Hexagonal La2AuZnSi2 from first principles

This crystal was derived from La2CuZnSi2 (P-6m2) by replacing Cu by Au.

The geometry is from r2SCAN (our DFT code, 500 eV cutoff) under symmetry constraints. Values from PBEsol (our DFT code) follow a separate relaxation.

Computing times, on virtual CPUs of a shared AMD EPYC server
Method | k-points | One run
r2SCAN (our DFT code) | 10×10×4 | 47 s on 1 CPU
PBEsol (our DFT code) | 10×10×4 | 34 s on 1 CPU
MS2 (VASP) | 10×10×4 | not given
OFR2 (VASP) | 10×10×4 | not given
HSE06 (our DFT code) | 8×8×3 | 62 s on 2 CPUs
One run is the wall time to compute the 6-atom cell from scratch, at fixed geometry with those k-points, plus any analysis of its bands, orbitals and charges, which differs between methods.

The plasma energy is the unscreened one, from the bands' slopes on the Fermi surface, which was sampled on a fine grid of its own, and not on the k-mesh. It is not the plasmon's energy, which is shifted by transitions between bands. Among metals that have been measured, Drude fits to optical data mostly come within 10% of such values for simple and noble metals. They are up to about 40% lower for transition metals and their compounds, and lower still for strongly correlated ones. The mean over directions is a root mean square, and can be far from the value in any one direction: here the values in the basal plane and along c differ by a factor of up to 3.2. Spin-orbit coupling can matter with Au: in tests on metals with 5d elements, it lowered the plasma energy by 5% typically and 17% at most. The resistivity is only the part that phonons cause in a perfect, ordered crystal, by the Boltzmann equation with harmonic phonons and no thermal expansion. In tests, half of 74 compounds measured 1.1 to 2 times r2SCAN's value, or 1.2 to 2.1 times PBEsol's, in part from their defects. A quarter measured more, carbides often several times as much, and a few about a third less than was computed. Spin-orbit coupling is left out, and can matter with Au: in tests with Ta, W, Re, Ir and Pt, leaving it out put the resistivity 4 to 36% low. With a mean free path under about 3 nm a real metal's resistivity begins to saturate. That is left out, and may be why PBEsol puts titanium's and vanadium's about 25% high. Vanadium's is 60% high in r2SCAN, which makes its coupling too strong. The mean over directions is the inverse of the mean conductivity, and is near a polycrystal's value.

Hexagonal, P-6m2 (No. 187), with a = 4.278 Å, c = 8.771 Å
Si 1d (1/3, 2/3, 1/2), 1e (2/3, 1/3, 0)
Au 1c (1/3, 2/3, 0)
Zn 1f (2/3, 1/3, 1/2)
La 2g (0, 0, 0.246)

At 0 K, r2SCAN finds no imaginary vibration in a supercell of 192 atoms.

Method | Formation energy (eV/atom) | Volume per atom (Å³) | Resistivity from phonons at 300 K (mean over directions), in μΩ cm | Drude plasma energy (mean over directions), in eV
r2SCAN | −0.817 | 23.17 | 111 | 2.95
PBEsol | −0.752 | 22.36 | n/a | 2.97

It has no band gap in r2SCAN. It has none in HSE06 either.